Relaxed structures: GaAlS3

Films of GaAlS3 with (100) faces were cut to different thicknesses. Each has the bulk's composition, and bare surfaces. Indices refer to the conventional cell of the ordered crystal (C2/m). The in-plane lattice was held at the bulk's, and all atoms relaxed.

The (100) surface of GaAlS3 (C2/m), 7.6 Å film, relaxed in PBE (GPAW):
10
Lattice="3.6572 0 0 0 7.0588 0 0 0 18.3775" pbc="T T F"
S 1.829 1.974 6.443
S 1.829 5.014 6.443
Al 0 3.494 7.024
Ga 1.829 7.024 7.648
S 0 7.024 9.036
S 0 3.494 9.342
Ga 1.829 3.494 10.729
Al 0 7.024 11.354
S 1.829 1.485 11.934
S 1.829 5.503 11.934

The (100) surface of GaAlS3 (C2/m), 15.1 Å film, relaxed in PBE (GPAW):
20
Lattice="3.6572 0 0 0 7.0588 0 0 0 25.946" pbc="T T F"
S 1.829 1.925 6.455
S 1.829 5.007 6.489
Al 0 3.429 6.986
Ga 1.829 6.988 7.754
S 0 0.249 9.144
S 0 3.846 9.262
Ga 1.829 3.387 10.561
Al 0 7.032 11.562
S 1.829 5.401 11.834
S 1.829 1.513 11.858
S 0 3.675 14.088
S 0 6.846 14.113
Al 1.829 5.215 14.384
Ga 0 1.802 15.385
S 1.829 1.343 16.684
S 1.829 4.939 16.803
Ga 0 5.26 18.192
Al 1.829 1.76 18.96
S 0 0.181 19.457
S 0 3.264 19.491

The (100) surface of GaAlS3 (C2/m), 22.7 Å film, relaxed in PBE (GPAW):
30
Lattice="3.6572 0 0 0 7.0588 0 0 0 33.5145" pbc="T T F"
S 1.829 1.92 6.459
S 1.829 5.004 6.494
Al 0 3.424 6.987
Ga 1.829 6.984 7.761
S 0 0.244 9.151
S 0 3.843 9.262
Ga 1.829 3.373 10.556
Al 0 7.041 11.577
S 1.829 5.398 11.822
S 1.829 1.511 11.865
S 0 3.621 14.069
S 0 6.828 14.122
Al 1.829 5.152 14.311
Ga 0 1.759 15.431
S 1.829 5.252 16.719
S 1.829 1.665 16.795
Ga 0 5.158 18.083
Al 1.829 1.766 19.204
S 0 0.09 19.393
S 0 3.297 19.446
S 1.829 5.406 21.65
S 1.829 1.52 21.692
Al 0 6.936 21.938
Ga 1.829 3.545 22.958
S 0 3.075 24.252
S 0 6.674 24.363
Ga 1.829 6.992 25.753
Al 0 3.494 26.528
S 1.829 1.914 27.021
S 1.829 4.998 27.056
